Computed properties of MgCo2P2 (I4/mmm)

The starting structure is a calculated one from the Open Quantum Materials Database.

Structure relaxed by r2SCAN in our DFT code. Relaxed separately: the hybrid HSE06 (our DFT code) and PBEsol (our DFT code).

Computing times, on virtual CPUs of a shared AMD EPYC server
Method | k-points | One run
r2SCAN (our DFT code) | 10×10×10 | 33 s on 1 CPU
r2SCAN (VASP) | 10×10×10 | not given
PBEsol (our DFT code) | 10×10×10 | 27 s on 1 CPU
r2SCAN+rVV10 (our DFT code) | 10×10×10 | 25 s on 1 CPU
HSE06 (our DFT code) | 8×8×8 | 26 s on 4 CPUs
RPA@r2SCAN (VASP) | n/a | not given
PBEsol+DMFT (w2dynamics) | 12×12×12 | not given
One run is the wall time to compute the 5-atom cell from scratch, at fixed geometry with those k-points, plus any analysis of its bands, orbitals and charges, which differs between methods. The RPA's time for a cell covers about twenty starts of its program, on the primitive cell and several k-meshes, which count as one run. DMFT's k-points and times are for primitive cells, which can have fewer atoms, and one run covers its bands and all the iterations of its loop.

The properties listed below are for a state with no moment on Co. The formation energy's elemental references include orthorhombic P. HSE06 tends to make a metal's bands too wide and its moments too large, so a GGA is often nearer to measurement. The density of states is a broadened average over interpolated bands, and can be 20% or more from the value at the Fermi level itself.

The crystal is tetragonal (I4/mmm). Its primitive cell in fractional coordinates:
a, b, c = 3.727, 3.727, 5.221 Å; α, β, γ = 110.91°, 69.09°, 90°
Mg 0 0 0
P 0.3782 0.6218 0.2436
P 0.6218 0.3782 0.7564
Co 0.75 0.75 0.5
Co 0.25 0.25 0.5

Property | r2SCAN | HSE06 | PBEsol
Formation energy (eV/atom) | −0.573 | −0.433 | −0.707
Volume per atom (Å³) | 12.52 | 12.28 | 12.47
Bulk modulus (GPa) | n/a | 181 | 167
Density of states at E_F (states/eV per atom) | 0.48 | 0.32 | 0.50
Shear modulus (GPa) | n/a | 90 | 76
Debye temperature from elasticity (K) | n/a | 582 | 536

It has no band gap in r2SCAN, and the states at the Fermi level are mainly Co d. It has none in HSE06 either. The machine-learned potential SevenNet-l3i5 disagrees on the shear modulus, giving 48 GPa. Dynamical mean-field theory (PBEsol+DMFT in w2dynamics; U = 7.3 eV and J = 0.88 eV on Co d; a static U of 2 eV on P p) describes the paramagnet at 600 K. Such results depend on U and J, and some true Mott insulators stay metals. The paramagnet is a Fermi liquid. It has a mass enhancement of 1.3 and no large unscreened d moment.

At 0 K, r2SCAN finds no imaginary vibration at the zone centre. The RPA's numerical error is about 5 meV per atom in a crystal with a clear gap and 15 in one without, or at times three times that, so it doesn't resolve smaller differences. Its formation energies count from magnetic elements whose own energies can be 0.1 to 0.2 eV per atom off. In RPA@r2SCAN (VASP), at the r2SCAN geometry, this crystal's formation energy from the elements is −0.513 eV/atom.